Computed properties of ZnCo2Te4 (Fd-3m)

This crystal was built from ZnMn2Te4 (Fd-3m) by replacing Mn by Co.

Method
VASP relaxed the cell in PBE, with PBE PAW potentials (Co, Zn, Te), a 500 eV cutoff, Gaussian smearing of 0.1 eV. That geometry also served for SCAN (VASP). A copy was also relaxed with the machine-learned potential PET-OMat-S.

Computing times, on virtual CPUs of a shared server
Method | k-points | One run
PBE (VASP) | 5×5×5 | 82 s on 8 CPUs
SCAN (VASP) | 5×5×5 | 5.3 min on 8 CPUs
PET-OMat-S | n/a | 1 s on 1 CPU
One run is the wall time to compute the 14-atom cell from scratch, at fixed geometry with those k-points, plus any analysis of its bands, orbitals and charges, which differs between methods.

The density of states is a broadened average over interpolated bands, and can be 20% or more from the value at the Fermi level itself. The properties listed below are for a state with no moment on Co.

Structure
The crystal is cubic (Fd-3m). Its primitive cell in fractional coordinates:
a, b, c = 7.753, 7.753, 7.753 Å; α, β, γ = 60°, 60°, 60°
Co 0.625 0.125 0.125
Co 0.125 0.625 0.125
Co 0.125 0.125 0.625
Co 0.125 0.125 0.125
Zn 0.75 0.75 0.75
Zn 0.5 0.5 0.5
Te 0.3272 0.8909 0.8909
Te 0.8909 0.3272 0.8909
Te 0.8909 0.8909 0.3272
Te 0.8909 0.8909 0.8909
Te 0.9228 0.3591 0.3591
Te 0.3591 0.9228 0.3591
Te 0.3591 0.3591 0.9228
Te 0.3591 0.3591 0.3591

Properties
Property | PBE | PET-OMat-S | SCAN
Formation energy (eV/atom) | −0.192 | −0.212 | n/a
Volume per atom (Å³) | 23.54 | 23.67 | n/a
Bulk modulus (GPa) | n/a | 62 | n/a
Density of states within 0.4 eV of E_F (states/eV per atom) | 0.51 | n/a | 0.29

It has no band gap in PBE, and the states at the Fermi level are mainly Co d and Te p. In Quantum ESPRESSO, PBE gives a formation energy of −0.145 eV/atom.

Stability
At 0 K, PET-OMat-S finds no imaginary vibration at the zone centre.